In5P4As (R3m)

The starting structure is that of InP (F-43m), with 1/5 of the P replaced by As in one ordered arrangement.

How was it computed?
VASP relaxed the cell in PBEsol, with PBE PAW potentials (P, As, In_d), a 450 eV cutoff, Gaussian smearing of 0.02 eV. A copy was also relaxed with the machine-learned potential SevenNet-l3i5.

Computing times, on virtual CPUs of a shared server
Method | k-points | One run
PBEsol (VASP) | 7×7×7 | 2.6 min on 4 CPUs
SevenNet-l3i5 | n/a | 1.8 s on 1 CPU
One run is the wall time to compute the 10-atom cell from scratch, at fixed geometry with those k-points, plus any analysis of its bands, orbitals and charges, which differs between methods.

The formation energy's elemental references include orthorhombic P.

What does the calculation predict?
Formation energy (eV/atom): PBEsol gives −0.197, SevenNet-l3i5 gives −0.222
Bulk modulus (GPa): SevenNet-l3i5 gives 59

mBJ in the program VASP has no result, as it failed a test of convergence.

What is known of its stability?
At 0 K, SevenNet-l3i5 finds no imaginary vibration in a supercell of 40 atoms.

Where are the atoms?
data_In5P4As
_symmetry_space_group_name_H-M 'R3m'
_symmetry_Int_Tables_number 160
_cell_length_a 4.187
_cell_length_b 4.187
_cell_length_c 51.277
_cell_angle_alpha 90
_cell_angle_beta 90
_cell_angle_gamma 120
loop_
_atom_site_label
_atom_site_fract_x
_atom_site_fract_y
_atom_site_fract_z
P1 0 0 0.0497
P2 0 0 0.4489
P3 0 0 0.2512
P4 0 0 0.6504
As1 0 0 0.8497
In1 0 0 0
In2 0 0 0.3992
In3 0 0 0.7985
In4 0 0 0.2016
In5 0 0 0.6007